Orthorhombic HfTaCoNi from first principles

HfTaCoNi was derived from HfZrCoNi (Amm2) by replacing Zr by Ta.

How was it computed?
Structure relaxed by r2SCAN in our DFT code. Relaxed separately: the hybrid HSE06 (our DFT code), PBEsol (our DFT code) and the machine-learned potential SevenNet-0.

Computing times, on virtual CPUs of a shared AMD EPYC server
Method | k-points | One run
r2SCAN (our DFT code) | 10×13×13 | 2 min on 1 CPU
r2SCAN (VASP) | 10×13×13 | not given
PBEsol (our DFT code) | 10×13×13 | 92 s on 1 CPU
r2SCAN-L (VASP) | 10×13×13 | not given
r2SCAN+rVV10 (our DFT code) | 10×13×13 | 74 s on 1 CPU
HSE12s (our DFT code) | 8×11×11 | 2.4 min on 8 CPUs
HSE06 (our DFT code) | 8×11×11 | 41 s on 8 CPUs
SevenNet-0 | n/a | under 1 s on 1 CPU
PBEsol+DMFT (w2dynamics) | 14×10×14 | not given
One run is the wall time to compute the 4-atom cell from scratch, at fixed geometry with those k-points, plus any analysis of its bands, orbitals and charges, which differs between methods. DMFT's k-points and times are for primitive cells, which can have fewer atoms, and one run covers its bands and all the iterations of its loop.

The properties listed below are for a state with no moment on Co or Ni. The Fermi velocity is from interpolated bands, which at times puts it 10 to 20% too low. HSE06 tends to make a metal's bands too wide and its moments too large, so a GGA is often nearer to measurement. The density of states is a broadened average over interpolated bands, and can be 20% or more from the value at the Fermi level itself.

Where are the atoms?
{"space_group": "Amm2 (No. 38)", "abc_angstrom": [3.961, 3.102, 9.728], "angles": [90, 90, 90], "sites": [["Co", "2a", 0, 0, 0.7308], ["Ni", "2b", 0.5, 0, 0.5584], ["Ta", "2b", 0.5, 0, 0.278], ["Hf", "2a", 0, 0, 0.997]]}

What does the calculation predict?
Property | r2SCAN | HSE06 | PBEsol | SevenNet-0
Formation energy (eV/atom) | −0.298 | −0.199 | −0.362 | −0.383
Volume per atom (Å³) | 14.94 | 14.92 | 14.73 | 15.18
Bulk modulus (GPa) | n/a | 202 | 203 | 193
Density of states at E_F (states/eV per atom) | 0.43 | 0.30 | 0.51 | n/a
Shear modulus (GPa) | n/a | 79 | 71 | 31
Debye temperature from elasticity (K) | n/a | 331 | 314 | 212
Highest phonon at Γ (cm⁻¹) | 250 | 249 | 251 | 249
Mean Fermi velocity (10⁵ m/s) | 3.5 | 4.2 | 3.2 | n/a

It has no band gap in r2SCAN. It has none in HSE12s or HSE06 either. Dynamical mean-field theory (PBEsol+DMFT in w2dynamics; U = 7.3 eV and J = 0.88 eV on Co d; U = 8.5 eV and J = 0.93 eV on Ni d) describes the paramagnet at 600 K. Such results depend on U and J. The paramagnet is a Fermi liquid. It has a mass enhancement of 1.1 and no large unscreened d moment.

What is known of its stability?
At 0 K, r2SCAN finds no imaginary vibration at the zone centre, though SevenNet-0 finds it unstable, with imaginary vibration in a supercell of 64 atoms (down to 61i cm⁻¹).